Relaxed structures: Al3PSb2

In Al3PSb2, one Sb atom in 16 (site 4 of 4) was replaced by As, Sn or Te. All runs used one cell of 48 atoms, in which the atoms and the lattice relaxed.

Al3PSb2 (Pm), relaxed in r2SCAN:
{"group": "Pm", "cell": {"a": 7.276, "b": 4.198, "c": 10.272, "beta": 90.16}, "sites": [["Al", "1a", 0.3114, 0, 0.6734], ["Al", "1a", 0.6918, 0, 0.3531], ["Al", "1a", 0.9966, 0, 0.9707], ["Al", "1b", 0.1422, 0.5, 0.3343], ["Al", "1b", 0.5024, 0.5, 0.0088], ["Al", "1b", 0.852, 0.5, 0.6596], ["P", "1a", 0.9939, 0, 0.7374], ["P", "1b", 0.8381, 0.5, 0.426], ["Sb", "1a", 0.3318, 0, 0.4163], ["Sb", "1a", 0.6792, 0, 0.0943], ["Sb", "1b", 0.1559, 0.5, 0.0745], ["Sb", "1b", 0.5048, 0.5, 0.7515]]}

Al3PSb2 (Pm), relaxed in PBEsol:
{"group": "Pm", "cell": {"a": 7.249, "b": 4.187, "c": 10.24, "beta": 90.22}, "sites": [["Al", "1a", 0.3115, 0, 0.6734], ["Al", "1a", 0.6923, 0, 0.3538], ["Al", "1a", 0.9964, 0, 0.9696], ["Al", "1b", 0.1414, 0.5, 0.334], ["Al", "1b", 0.5026, 0.5, 0.0096], ["Al", "1b", 0.8522, 0.5, 0.6596], ["P", "1a", 0.9934, 0, 0.7365], ["P", "1b", 0.8375, 0.5, 0.4262], ["Sb", "1a", 0.3318, 0, 0.4159], ["Sb", "1a", 0.6804, 0, 0.0951], ["Sb", "1b", 0.1552, 0.5, 0.0742], ["Sb", "1b", 0.5053, 0.5, 0.7519]]}

Al3PSb2 (Pm), relaxed in r2SCAN+D3(BJ)-ATM:
{"group": "Pm", "cell": {"a": 7.248, "b": 4.183, "c": 10.235, "beta": 90.17}, "sites": [["Al", "1a", 0.3114, 0, 0.6734], ["Al", "1a", 0.6919, 0, 0.3534], ["Al", "1a", 0.9964, 0, 0.9704], ["Al", "1b", 0.142, 0.5, 0.3342], ["Al", "1b", 0.5025, 0.5, 0.009], ["Al", "1b", 0.8521, 0.5, 0.6596], ["P", "1a", 0.9937, 0, 0.7372], ["P", "1b", 0.8379, 0.5, 0.4261], ["Sb", "1a", 0.3319, 0, 0.4162], ["Sb", "1a", 0.6795, 0, 0.0946], ["Sb", "1b", 0.1558, 0.5, 0.0744], ["Sb", "1b", 0.505, 0.5, 0.7516]]}

Al3PSb2 (Pm), relaxed in HSE06:
{"group": "Pm", "cell": {"a": 7.266, "b": 4.191, "c": 10.262, "beta": 90.16}, "sites": [["Al", "1a", 0.3116, 0, 0.6734], ["Al", "1a", 0.6916, 0, 0.353], ["Al", "1a", 0.9966, 0, 0.9707], ["Al", "1b", 0.1421, 0.5, 0.3343], ["Al", "1b", 0.5024, 0.5, 0.0088], ["Al", "1b", 0.852, 0.5, 0.6596], ["P", "1a", 0.994, 0, 0.7374], ["P", "1b", 0.8379, 0.5, 0.426], ["Sb", "1a", 0.3316, 0, 0.4164], ["Sb", "1a", 0.6794, 0, 0.0943], ["Sb", "1b", 0.1559, 0.5, 0.0746], ["Sb", "1b", 0.5049, 0.5, 0.7516]]}

As substituting for Sb (site 4 of 4) in Al3PSb2 (Pm), 1 in 16, relaxed in r2SCAN:
48
Lattice="7.2489 8.3666 0.0095 7.2489 -8.3666 0.0095 7.2355 0 -10.2332" pbc="T T T"
Al 10.839 -2.088 -10.138
Al 18.088 -2.095 -10.128
Al 10.843 2.092 -10.138
Sb 13.327 -6.275 -9.476
Sb 13.36 2.092 -9.469
Sb 13.352 -2.085 -9.449
Sb 13.352 6.268 -9.449
Sb 16.805 -4.185 -9.251
Sb 9.556 0.001 -9.26
Sb 16.835 0.027 -9.286
Sb 16.835 4.156 -9.286
Al 13.462 -6.275 -6.796
Al 13.456 -2.075 -6.783
Al 13.455 2.092 -6.808
Al 13.456 6.258 -6.783
Al 9.486 -4.201 -6.632
Al 9.474 -0.002 -6.611
Al 16.734 0.018 -6.622
Al 9.474 4.186 -6.611
Sb 12.092 -4.181 -5.959
Sb 4.843 -0.002 -5.968
P 8.423 -2.108 -5.874
P 15.672 -2.075 -5.864
Sb 12.073 0.018 -5.932
P 15.663 2.092 -5.858
Sb 12.073 4.165 -5.932
P 8.433 2.092 -5.849
Al 8.305 -6.275 -3.468
Al 8.306 -2.117 -3.476
Al 8.306 6.3 -3.476
Al 8.438 2.092 -3.44
Al 12.264 -4.181 -3.326
Al 5.016 -0.002 -3.335
Al 12.149 0.107 -3.286
Al 12.149 4.077 -3.286
P 7.237 -4.205 -2.675
P 7.332 0.006 -2.681
P 14.486 0.021 -2.666
P 7.332 4.177 -2.681
Sb 10.838 -6.275 -2.533
Sb 10.836 -2.078 -2.532
As 10.834 2.092 -2.546
Sb 10.836 6.262 -2.532
Al 7.265 -4.186 -0.285
Al 7.283 -0.007 -0.291
Al 14.514 0.003 -0.275
Al 7.283 4.19 -0.291
Al 10.857 2.092 -0.064

As substituting for Sb (site 4 of 4) in Al3PSb2 (Pm), 1 in 16, relaxed in PBEsol:
48
Lattice="7.2236 8.345 0.0128 7.2236 -8.345 0.0128 7.2055 0 -10.2001" pbc="T T T"
Al 10.794 -2.083 -10.094
Al 18.018 -2.089 -10.081
Al 10.799 2.086 -10.094
Sb 13.28 -6.259 -9.445
Sb 13.306 -2.08 -9.416
Sb 13.315 2.086 -9.441
Sb 13.306 6.253 -9.416
Sb 16.733 -4.174 -9.208
Sb 9.51 0.002 -9.221
Sb 16.764 0.029 -9.243
Sb 16.764 4.144 -9.243
Al 13.417 -6.259 -6.773
Al 13.411 -2.069 -6.759
Al 13.41 2.086 -6.787
Al 13.411 6.242 -6.759
Al 9.447 -4.191 -6.602
Al 9.435 -0.003 -6.581
Al 16.67 0.018 -6.589
Al 9.435 4.175 -6.581
Sb 4.823 -0.002 -5.951
Sb 12.047 -4.17 -5.939
P 8.396 -2.104 -5.851
Sb 12.028 0.018 -5.912
Sb 12.028 4.154 -5.912
P 15.62 -2.069 -5.838
P 8.404 2.086 -5.826
P 15.609 2.086 -5.831
Al 8.272 -6.259 -3.453
Al 8.275 -2.114 -3.461
Al 8.275 6.286 -3.461
Al 8.406 2.086 -3.426
Al 12.221 -4.171 -3.309
Al 4.997 -0.002 -3.322
Al 12.104 0.106 -3.271
Al 12.104 4.067 -3.271
P 7.212 -4.193 -2.674
P 7.312 0.006 -2.68
P 14.436 0.021 -2.661
P 7.312 4.166 -2.68
Sb 10.795 -6.259 -2.516
Sb 10.795 -2.074 -2.515
As 10.79 2.086 -2.533
Sb 10.795 6.247 -2.515
Al 7.24 -4.175 -0.291
Al 7.259 -0.009 -0.298
Al 14.464 0.003 -0.278
Al 7.259 4.181 -0.298
Al 10.817 2.086 -0.054

As substituting for Sb (site 4 of 4) in Al3PSb2 (Pm), 1 in 16, relaxed in r2SCAN+D3(BJ)-ATM:
48
Lattice="7.2218 8.336 0.0098 7.2218 -8.336 0.0098 7.2079 0 -10.196" pbc="T T T"
Al 10.797 -2.08 -10.099
Al 18.019 -2.087 -10.09
Al 10.801 2.084 -10.099
Sb 13.277 -6.252 -9.442
Sb 13.303 -2.077 -9.414
Sb 13.311 2.084 -9.435
Sb 13.303 6.245 -9.414
Sb 16.74 -4.169 -9.213
Sb 9.518 0.001 -9.223
Sb 16.77 0.028 -9.249
Sb 16.77 4.14 -9.249
Al 13.413 -6.252 -6.772
Al 13.407 -2.067 -6.758
Al 13.405 2.084 -6.784
Al 13.407 6.235 -6.758
Al 9.449 -4.186 -6.605
Al 9.437 -0.003 -6.584
Al 16.671 0.018 -6.595
Al 9.437 4.171 -6.584
Sb 12.046 -4.166 -5.938
P 8.393 -2.101 -5.852
Sb 4.824 -0.002 -5.948
Sb 12.027 0.018 -5.911
Sb 12.027 4.15 -5.911
P 15.614 -2.067 -5.842
P 8.402 2.084 -5.826
P 15.605 2.084 -5.836
Al 8.273 -6.252 -3.455
Al 8.274 -2.11 -3.462
Al 8.274 6.278 -3.462
Al 8.407 2.084 -3.427
Al 12.219 -4.166 -3.313
Al 4.998 -0.002 -3.323
Al 12.103 0.107 -3.274
Al 12.103 4.061 -3.274
P 7.211 -4.189 -2.668
P 7.307 0.007 -2.674
P 14.433 0.021 -2.658
P 7.307 4.161 -2.674
Sb 10.795 -6.252 -2.523
Sb 10.794 -2.071 -2.522
As 10.791 2.084 -2.536
Sb 10.794 6.239 -2.522
Al 7.239 -4.171 -0.286
Al 7.257 -0.007 -0.293
Al 14.461 0.003 -0.276
Al 7.257 4.175 -0.293
Al 10.816 2.084 -0.063

As substituting for Sb (site 4 of 4) in Al3PSb2 (Pm), 1 in 16, relaxed in HSE06:
48
Lattice="7.2402 8.3528 0.0093 7.2402 -8.3528 0.0093 7.2271 0 -10.2239" pbc="T T T"
Al 10.826 -2.085 -10.129
Al 18.067 -2.091 -10.119
Al 10.83 2.088 -10.129
Sb 13.312 -6.265 -9.466
Sb 13.344 2.088 -9.46
Sb 13.336 -2.082 -9.439
Sb 13.336 6.259 -9.439
Sb 9.544 0.001 -9.253
Sb 16.813 0.027 -9.278
Sb 16.813 4.15 -9.278
Sb 16.784 -4.178 -9.243
Al 13.447 -6.265 -6.79
Al 13.441 -2.072 -6.777
Al 13.44 2.088 -6.803
Al 13.441 6.248 -6.777
Al 9.476 -4.194 -6.626
Al 9.465 -0.002 -6.606
Al 16.716 0.017 -6.617
Al 9.465 4.179 -6.606
Sb 12.079 -4.174 -5.952
Sb 4.839 -0.002 -5.962
P 8.414 -2.104 -5.868
P 15.655 -2.072 -5.859
Sb 12.06 0.018 -5.926
P 15.646 2.088 -5.853
Sb 12.06 4.158 -5.926
P 8.424 2.088 -5.844
Al 8.296 -6.265 -3.465
Al 8.297 -2.113 -3.472
Al 8.297 6.29 -3.472
Al 8.425 2.088 -3.438
Al 12.248 -4.174 -3.323
Al 5.007 -0.002 -3.332
Al 12.135 0.105 -3.284
Al 12.135 4.072 -3.284
P 7.229 -4.197 -2.674
P 7.322 0.006 -2.679
P 14.469 0.021 -2.664
P 7.322 4.17 -2.679
Sb 10.824 -6.265 -2.53
Sb 10.823 -2.075 -2.529
As 10.82 2.088 -2.543
Sb 10.823 6.252 -2.529
Al 7.257 -4.179 -0.285
Al 7.274 -0.007 -0.292
Al 14.497 0.003 -0.276
Al 7.274 4.184 -0.292
Al 10.844 2.088 -0.061

Sn substituting for Sb (site 4 of 4) in Al3PSb2 (Pm), 1 in 16, relaxed in r2SCAN:
48
Lattice="7.3262 8.3092 -0.0071 7.3262 -8.3092 -0.0071 7.3361 0 -10.3203" pbc="T T T"
Al 18.317 -2.062 -10.252
Al 18.315 2.077 -10.275
Al 10.991 -2.093 -10.245
Al 10.996 2.077 -10.24
Sb 13.514 -2.084 -9.554
Sb 13.517 2.077 -9.555
Sb 13.514 6.238 -9.554
Sb 13.502 -6.232 -9.539
Sb 17.009 -4.149 -9.354
Sb 9.683 -0.005 -9.347
Sb 16.998 0.006 -9.336
Sb 16.998 4.148 -9.336
Al 13.625 -6.232 -6.883
Al 13.626 -2.084 -6.885
Al 13.624 2.077 -6.886
Al 13.626 6.239 -6.885
Al 9.579 -4.145 -6.675
Al 9.592 0.01 -6.678
Al 16.905 -0.01 -6.682
Al 9.592 4.144 -6.678
Sb 12.209 -4.154 -6.025
Sb 4.882 0 -6.018
Sb 12.225 -0.005 -6.027
Sb 12.225 4.16 -6.027
P 8.509 -2.065 -5.918
P 15.836 -2.089 -5.925
P 8.498 2.077 -5.931
P 15.837 2.077 -5.929
Al 8.422 -6.232 -3.52
Al 8.412 -2.06 -3.516
Al 8.431 2.077 -3.519
Al 8.412 6.215 -3.516
Al 12.378 -4.131 -3.387
Al 5.052 -0.024 -3.38
Al 12.42 0.064 -3.391
Al 12.42 4.09 -3.391
P 7.399 -4.149 -2.712
P 7.346 -0.003 -2.714
P 14.725 -0.006 -2.719
P 7.346 4.158 -2.714
Sb 10.951 -6.232 -2.571
Sb 10.948 -2.03 -2.575
Sn 10.901 2.077 -2.558
Sb 10.948 6.184 -2.575
Al 7.365 -4.166 -0.315
Al 7.367 -0.004 -0.32
Al 14.691 0.011 -0.322
Al 7.367 4.158 -0.32

Sn substituting for Sb (site 4 of 4) in Al3PSb2 (Pm), 1 in 16, relaxed in PBEsol:
48
Lattice="7.2779 8.3035 -0.0016 7.2779 -8.3035 -0.0016 7.2802 0 -10.2835" pbc="T T T"
Al 10.904 -2.09 -10.203
Al 18.182 -2.062 -10.204
Al 10.91 2.076 -10.195
Al 18.177 2.076 -10.231
Sb 13.415 -6.228 -9.507
Sb 13.429 -2.081 -9.521
Sb 13.434 2.076 -9.517
Sb 13.429 6.233 -9.521
Sb 16.886 -4.147 -9.301
Sb 9.608 -0.005 -9.299
Sb 16.879 0.007 -9.283
Sb 16.879 4.144 -9.283
Al 13.53 -6.228 -6.857
Al 13.533 -2.084 -6.859
Al 13.528 2.076 -6.854
Al 13.533 6.235 -6.859
Al 9.504 -4.141 -6.637
Al 9.521 0.011 -6.64
Al 16.782 -0.011 -6.638
Al 9.521 4.141 -6.64
Sb 12.123 -4.152 -6.001
Sb 4.845 0 -6
Sb 12.142 -0.009 -5.999
Sb 12.142 4.16 -5.999
P 8.452 -2.062 -5.891
P 15.729 -2.09 -5.893
P 8.44 2.076 -5.903
P 15.731 2.076 -5.897
Al 8.361 -6.228 -3.503
Al 8.354 -2.057 -3.499
Al 8.371 2.076 -3.502
Al 8.354 6.209 -3.499
Al 12.288 -4.129 -3.366
Al 5.01 -0.023 -3.364
Al 12.329 0.064 -3.364
Al 12.329 4.088 -3.364
P 7.356 -4.144 -2.71
P 7.303 -0.001 -2.711
P 14.634 -0.008 -2.711
P 7.303 4.152 -2.711
Sb 10.876 -6.228 -2.551
Sb 10.875 -2.031 -2.559
Sb 10.875 6.182 -2.559
Sn 10.831 2.076 -2.545
Al 7.313 -4.163 -0.325
Al 7.318 -0.002 -0.328
Al 14.591 0.011 -0.326
Al 7.318 4.154 -0.328

Sn substituting for Sb (site 4 of 4) in Al3PSb2 (Pm), 1 in 16, relaxed in r2SCAN+D3(BJ)-ATM:
48
Lattice="7.2973 8.2747 -0.0075 7.2973 -8.2747 -0.0075 7.3078 0 -10.2828" pbc="T T T"
Al 10.948 -2.085 -10.207
Al 18.245 -2.053 -10.215
Al 10.952 2.069 -10.203
Al 18.242 2.069 -10.237
Sb 13.45 -6.206 -9.505
Sb 13.462 -2.075 -9.52
Sb 13.465 2.069 -9.521
Sb 13.462 6.212 -9.52
Sb 16.941 -4.132 -9.317
Sb 9.644 -0.005 -9.31
Sb 16.93 0.006 -9.298
Sb 16.93 4.131 -9.298
Al 13.573 -6.206 -6.859
Al 13.575 -2.076 -6.862
Al 13.572 2.069 -6.863
Al 13.575 6.213 -6.862
Al 9.555 0.01 -6.651
Al 16.838 -0.01 -6.655
Al 9.555 4.127 -6.651
Al 9.541 -4.128 -6.647
Sb 12.16 -4.137 -6.004
Sb 4.862 0 -5.997
Sb 12.177 -0.006 -6.007
Sb 12.177 4.143 -6.007
P 8.477 -2.056 -5.896
P 15.775 -2.081 -5.904
P 8.466 2.069 -5.909
P 15.776 2.069 -5.908
Al 8.389 -6.206 -3.508
Al 8.379 -2.051 -3.503
Al 8.397 2.069 -3.506
Al 8.379 6.188 -3.503
Al 12.328 -4.113 -3.375
Al 5.031 -0.024 -3.367
Al 12.372 0.065 -3.379
Al 12.372 4.073 -3.379
P 7.372 -4.131 -2.705
P 7.319 -0.003 -2.708
P 14.669 -0.006 -2.713
P 7.319 4.14 -2.708
Sb 10.907 -6.206 -2.562
Sb 10.904 -2.02 -2.567
Sb 10.904 6.158 -2.567
Sn 10.857 2.069 -2.55
Al 7.337 -4.149 -0.319
Al 7.34 -0.003 -0.323
Al 14.635 0.011 -0.326
Al 7.34 4.141 -0.323

Sn substituting for Sb (site 4 of 4) in Al3PSb2 (Pm), 1 in 16, relaxed in HSE06:
48
Lattice="7.317 8.2912 -0.0069 7.317 -8.2912 -0.0069 7.3267 0 -10.3073" pbc="T T T"
Al 18.292 2.073 -10.251
Al 10.978 -2.09 -10.228
Al 18.295 -2.055 -10.235
Al 10.982 2.073 -10.224
Sb 13.487 -6.218 -9.526
Sb 13.499 -2.078 -9.543
Sb 13.502 2.073 -9.544
Sb 13.499 6.224 -9.543
Sb 16.988 -4.14 -9.344
Sb 9.671 -0.006 -9.337
Sb 16.975 0.006 -9.323
Sb 16.975 4.14 -9.323
Al 13.607 -6.218 -6.875
Al 13.61 -2.08 -6.878
Al 13.609 2.073 -6.881
Al 13.61 6.226 -6.878
Al 9.568 -4.136 -6.667
Al 9.581 0.01 -6.672
Al 16.885 -0.01 -6.674
Al 9.581 4.136 -6.672
Sb 12.193 -4.144 -6.017
Sb 4.876 -0.002 -6.01
Sb 12.211 -0.004 -6.022
Sb 12.211 4.15 -6.022
P 8.5 -2.061 -5.911
P 15.817 -2.085 -5.918
P 8.487 2.073 -5.925
P 15.818 2.073 -5.922
Al 8.414 -6.218 -3.516
Al 8.401 -2.053 -3.513
Al 8.41 2.073 -3.518
Al 8.401 6.198 -3.513
Al 12.359 -4.117 -3.384
Al 5.042 -0.028 -3.377
Al 12.414 0.068 -3.394
Al 12.414 4.077 -3.394
P 7.394 -4.14 -2.708
P 7.333 -0.003 -2.711
P 14.711 -0.006 -2.714
P 7.333 4.149 -2.711
Sb 10.937 -6.218 -2.564
Sb 10.932 -2.015 -2.568
Sb 10.932 6.161 -2.568
Sn 10.876 2.073 -2.546
Al 7.355 -4.157 -0.313
Al 7.357 -0.003 -0.319
Al 14.672 0.011 -0.319
Al 7.357 4.149 -0.319

Te substituting for Sb (site 4 of 4) in Al3PSb2 (Pm), 1 in 16, relaxed in r2SCAN:
48
Lattice="7.2848 8.4168 0.011 7.2848 -8.4168 0.011 7.2692 0 -10.215" pbc="T T T"
Al 10.9 -2.095 -10.106
Al 18.185 -2.113 -10.095
Al 10.89 2.104 -10.116
Al 18.188 2.104 -10.031
Sb 13.441 -6.313 -9.459
Sb 13.423 -2.098 -9.442
Sb 13.416 2.104 -9.448
Sb 13.423 6.306 -9.442
Sb 16.896 -4.211 -9.224
Sb 9.611 0.003 -9.235
Sb 16.889 -0.01 -9.242
Sb 16.889 4.218 -9.242
Al 13.521 -6.313 -6.781
Al 13.529 -2.1 -6.777
Al 13.541 2.104 -6.788
Al 13.529 6.308 -6.777
Al 9.514 -4.217 -6.578
Al 9.498 -0.012 -6.573
Al 16.799 0.008 -6.567
Al 9.498 4.22 -6.573
Sb 12.145 -4.205 -5.965
Sb 4.86 -0.004 -5.976
Sb 12.134 0.013 -5.969
Sb 12.134 4.195 -5.969
P 8.457 -2.116 -5.865
P 15.742 -2.093 -5.854
P 8.461 2.104 -5.863
P 15.746 2.104 -5.851
Al 8.361 -6.313 -3.469
Al 8.348 -2.109 -3.475
Al 8.234 2.104 -3.493
Al 8.348 6.317 -3.475
Al 12.342 -0.07 -3.353
Al 12.342 4.279 -3.353
Al 12.299 -4.209 -3.331
Al 5.014 0 -3.342
P 7.336 -4.216 -2.674
P 7.33 -0.007 -2.681
P 14.62 0.007 -2.663
P 7.33 4.216 -2.681
Sb 10.89 -6.313 -2.532
Sb 10.878 -2.105 -2.522
Te 10.89 2.104 -2.536
Sb 10.878 6.313 -2.522
Al 7.321 -4.194 -0.284
Al 7.305 0.005 -0.29
Al 14.605 -0.014 -0.273
Al 7.305 4.203 -0.29

Te substituting for Sb (site 4 of 4) in Al3PSb2 (Pm), 1 in 16, relaxed in PBEsol:
48
Lattice="7.2561 8.394 0.0138 7.2561 -8.394 0.0138 7.2367 0 -10.1753" pbc="T T T"
Al 10.852 -2.089 -10.054
Al 10.841 2.098 -10.067
Al 18.109 -2.108 -10.041
Al 18.112 2.098 -9.98
Sb 13.392 -6.295 -9.423
Sb 13.373 -2.091 -9.402
Sb 13.364 2.098 -9.413
Sb 13.373 6.288 -9.402
Sb 16.817 -4.2 -9.175
Sb 9.561 0.003 -9.189
Sb 16.81 -0.011 -9.195
Sb 16.81 4.208 -9.195
Al 13.472 -6.295 -6.754
Al 13.492 2.098 -6.762
Al 13.478 -2.092 -6.747
Al 13.478 6.289 -6.747
Al 9.472 -4.207 -6.544
Al 9.452 -0.013 -6.538
Al 16.728 0.01 -6.53
Al 9.452 4.21 -6.538
Sb 4.839 -0.004 -5.958
Sb 12.081 0.015 -5.951
Sb 12.081 4.182 -5.951
Sb 12.095 -4.193 -5.944
P 8.427 -2.113 -5.839
P 15.683 -2.084 -5.825
P 8.432 2.098 -5.838
P 15.687 2.098 -5.821
Al 8.326 -6.295 -3.451
Al 8.312 -2.107 -3.458
Al 8.203 2.098 -3.475
Al 8.312 6.304 -3.458
Al 12.25 -4.197 -3.314
Al 12.286 -0.069 -3.337
Al 4.994 0 -3.328
Al 12.286 4.266 -3.337
P 7.309 -4.206 -2.671
P 7.306 -0.011 -2.678
P 14.565 0.009 -2.658
P 7.306 4.208 -2.678
Sb 10.844 -6.295 -2.515
Sb 10.83 -2.101 -2.503
Te 10.841 2.098 -2.52
Sb 10.83 6.298 -2.503
Al 7.293 -4.181 -0.29
Al 7.276 0.005 -0.297
Al 14.549 -0.016 -0.277
Al 7.276 4.192 -0.297

Te substituting for Sb (site 4 of 4) in Al3PSb2 (Pm), 1 in 16, relaxed in r2SCAN+D3(BJ)-ATM:
48
Lattice="7.2556 8.3863 0.0118 7.2556 -8.3863 0.0118 7.2389 0 -10.1774" pbc="T T T"
Al 10.854 -2.088 -10.067
Al 18.11 -2.106 -10.055
Al 10.845 2.097 -10.077
Al 18.113 2.097 -9.993
Sb 13.387 -6.29 -9.424
Sb 13.37 -2.09 -9.406
Sb 13.362 2.097 -9.413
Sb 13.37 6.283 -9.406
Sb 16.825 -4.196 -9.185
Sb 9.569 0.003 -9.197
Sb 16.819 -0.01 -9.203
Sb 16.819 4.203 -9.203
Al 13.468 -6.29 -6.757
Al 13.475 -2.092 -6.751
Al 13.488 2.097 -6.763
Al 13.475 6.285 -6.751
Al 9.475 -4.202 -6.551
Al 9.458 -0.012 -6.546
Al 16.73 0.008 -6.539
Al 9.458 4.205 -6.546
Sb 4.839 -0.003 -5.955
Sb 12.095 -4.19 -5.943
Sb 12.083 0.014 -5.947
Sb 12.083 4.179 -5.947
P 8.424 -2.109 -5.842
P 15.68 -2.085 -5.83
P 8.429 2.097 -5.84
P 15.684 2.097 -5.827
Al 8.327 -6.29 -3.455
Al 8.314 -2.102 -3.461
Al 8.202 2.097 -3.479
Al 8.314 6.295 -3.461
Al 12.25 -4.193 -3.317
Al 12.29 -0.069 -3.339
Al 4.994 0 -3.329
Al 12.29 4.262 -3.339
P 7.307 -4.201 -2.667
P 7.303 -0.008 -2.673
P 14.563 0.008 -2.655
P 7.303 4.201 -2.673
Sb 10.845 -6.29 -2.521
Sb 10.832 -2.098 -2.511
Te 10.844 2.097 -2.526
Sb 10.832 6.291 -2.511
Al 7.292 -4.179 -0.285
Al 7.276 0.005 -0.292
Al 14.548 -0.014 -0.274
Al 7.276 4.188 -0.292

Te substituting for Sb (site 4 of 4) in Al3PSb2 (Pm), 1 in 16, relaxed in HSE06:
48
Lattice="7.2743 8.3991 0.0117 7.2743 -8.3991 0.0117 7.2579 0 -10.2047" pbc="T T T"
Al 10.884 -2.091 -10.095
Al 18.158 -2.109 -10.083
Al 10.874 2.1 -10.105
Al 18.162 2.1 -10.022
Sb 13.422 -6.299 -9.448
Sb 13.403 -2.094 -9.43
Sb 13.396 2.1 -9.438
Sb 13.403 6.293 -9.43
Sb 16.869 -4.202 -9.213
Sb 9.595 0.003 -9.225
Sb 16.863 -0.01 -9.231
Sb 16.863 4.209 -9.231
Al 13.503 -6.299 -6.775
Al 13.51 -2.095 -6.769
Al 13.523 2.1 -6.781
Al 13.51 6.294 -6.769
Al 9.503 -4.208 -6.572
Al 9.486 -0.012 -6.567
Al 16.777 0.009 -6.56
Al 9.486 4.212 -6.567
Sb 12.128 -4.196 -5.957
Sb 4.854 -0.003 -5.969
Sb 12.116 0.014 -5.961
Sb 12.116 4.186 -5.961
P 8.446 -2.112 -5.859
P 8.451 2.1 -5.857
P 15.72 -2.088 -5.847
P 15.724 2.1 -5.844
Al 8.35 -6.299 -3.465
Al 8.337 -2.105 -3.471
Al 8.223 2.1 -3.49
Al 8.337 6.304 -3.471
Al 12.279 -4.2 -3.326
Al 12.32 -0.069 -3.348
Al 5.005 0 -3.338
Al 12.32 4.268 -3.348
P 7.323 -4.207 -2.672
P 7.318 -0.008 -2.677
P 14.598 0.008 -2.66
P 7.318 4.208 -2.677
Sb 10.873 -6.299 -2.526
Sb 10.86 -2.101 -2.517
Te 10.872 2.1 -2.532
Sb 10.86 6.301 -2.517
Al 7.311 -4.185 -0.284
Al 7.294 0.005 -0.29
Al 14.585 -0.014 -0.272
Al 7.294 4.195 -0.29
